Relaxed structures: TaNbN2

In TaNbN2, every N atom was replaced by C or P. Each began in the structure of TaNbN2, and the atoms and the lattice relaxed within its symmetry.

TaNbN2 (P4/mmm), unstable to distortion according to a learned potential, relaxed in LDA (VASP):
{"group": "P4/mmm", "cell": {"a": 3.084, "c": 4.351}, "sites": [["N", "1a", 0, 0, 0], ["N", "1d", 0.5, 0.5, 0.5], ["Nb", "1b", 0, 0, 0.5], ["Ta", "1c", 0.5, 0.5, 0]]}

TaNbP2 (P4/mmm), unstable to distortion according to a learned potential, relaxed in LDA (VASP):
{"group": "P4/mmm", "cell": {"a": 3.53, "c": 5.006}, "sites": [["Nb", "1b", 0, 0, 0.5], ["P", "1a", 0, 0, 0], ["P", "1d", 0.5, 0.5, 0.5], ["Ta", "1c", 0.5, 0.5, 0]]}

TaNbC2 (P4/mmm), held on the lattice of TaNbN2, relaxed in LDA (VASP):
{"group": "P4/mmm", "cell": {"a": 3.084, "c": 4.351}, "sites": [["C", "1a", 0, 0, 0], ["C", "1d", 0.5, 0.5, 0.5], ["Nb", "1b", 0, 0, 0.5], ["Ta", "1c", 0.5, 0.5, 0]]}
